Relaxed structures: Mg3ZnO4

In Mg3ZnO4, every O atom was replaced by S or Se. Each began in the structure of Mg3ZnO4, and the atoms and the lattice relaxed within its symmetry.

Mg3ZnO4 (Cm), relaxed in PBE (VASP):
{"group": "Cm", "cell": {"a": 11.817, "b": 3.307, "c": 5.707, "beta": 118.86}, "sites": [["Mg", "2a", 0.0022, 0.5, 0.8329], ["Mg", "2a", 0.252, 0.5, 0.4214], ["Mg", "2a", 0.2534, 0, 0.9178], ["O", "2a", 0.0585, 0.5, 0.223], ["O", "2a", 0.0597, 0, 0.7291], ["O", "2a", 0.304, 0.5, 0.1377], ["O", "2a", 0.3098, 0, 0.6421], ["Zn", "2a", 0.4998, 0.5, 0.3353]]}

Mg3ZnO4 (Cm), relaxed in LDA (CP2K):
{"group": "Cm", "cell": {"a": 11.608, "b": 3.269, "c": 5.628, "beta": 118.96}, "sites": [["Mg", "2a", 0.244, 0.5, 0.08], ["Mg", "2a", 0.2491, 0, 0.5786], ["Mg", "2a", 0.497, 0, 0.168], ["O", "2a", 0.1904, 0.5, 0.3596], ["O", "2a", 0.1955, 0, 0.8607], ["O", "2a", 0.4395, 0.5, 0.2729], ["O", "2a", 0.4448, 0, 0.7772], ["Zn", "2a", 0.0004, 0, 0.6637]]}

Mg3ZnS4 (Cm), relaxed in PBE (VASP):
{"group": "Cm", "cell": {"a": 14.655, "b": 3.995, "c": 6.925, "beta": 118.16}, "sites": [["Mg", "2a", 0.0002, 0.5, 0.8311], ["Mg", "2a", 0.2474, 0.5, 0.413], ["Mg", "2a", 0.2528, 0, 0.9207], ["S", "2a", 0.186, 0, 0.5217], ["S", "2a", 0.1895, 0.5, 0.0208], ["S", "2a", 0.4387, 0.5, 0.5973], ["S", "2a", 0.4444, 0, 0.1187], ["Zn", "2a", 0.0017, 0, 0.3373]]}

Mg3ZnS4 (Cm), relaxed in LDA (CP2K):
{"group": "Cm", "cell": {"a": 14.475, "b": 3.936, "c": 6.826, "beta": 118.0}, "sites": [["Mg", "2a", 0.247, 0.5, 0.4117], ["Mg", "2a", 0.2543, 0, 0.9212], ["Mg", "2a", 0.5, 0, 0.8313], ["S", "2a", 0.1836, 0, 0.5198], ["S", "2a", 0.1892, 0.5, 0.0192], ["S", "2a", 0.4383, 0.5, 0.5939], ["S", "2a", 0.4465, 0, 0.1256], ["Zn", "2a", 0.0017, 0, 0.338]]}

Mg3ZnSe4 (Cm), relaxed in LDA (CP2K):
{"group": "Cm", "cell": {"a": 15.233, "b": 4.127, "c": 7.157, "beta": 117.92}, "sites": [["Mg", "2a", 0.2474, 0.5, 0.4115], ["Mg", "2a", 0.2547, 0, 0.9207], ["Mg", "2a", 0.5, 0, 0.8329], ["Se", "2a", 0.1836, 0, 0.5188], ["Se", "2a", 0.189, 0.5, 0.0183], ["Se", "2a", 0.4382, 0.5, 0.595], ["Se", "2a", 0.4458, 0, 0.125], ["Zn", "2a", 0.0019, 0, 0.3385]]}
